Relaxed structures: TaNbSb2

Films of TaNbSb2 with (010) faces were cut to different thicknesses. Each has the bulk's composition, and bare surfaces. Indices refer to the conventional cell of the ordered crystal (Imm2). On the tetragonal axes of the simpler crystal in which Nb and Ta aren't told apart, (010) is of the type {100}. The in-plane lattice was held at the bulk's, and all atoms relaxed.

The (010) surface of TaNbSb2 (Imm2), 3.7 Å film, relaxed in PBEsol (VASP):
8
Lattice="3.6866 0 0 0 12.0943 0 0 0 14.8553" pbc="T T F"
Sb 0 4.442 4.752
Nb 1.843 3.216 6.597
Sb 0 1.227 7.327
Ta 0 5.207 7.291
Sb 1.843 7.275 7.528
Ta 1.843 11.255 7.564
Nb 0 9.264 8.259
Sb 1.843 10.489 10.103
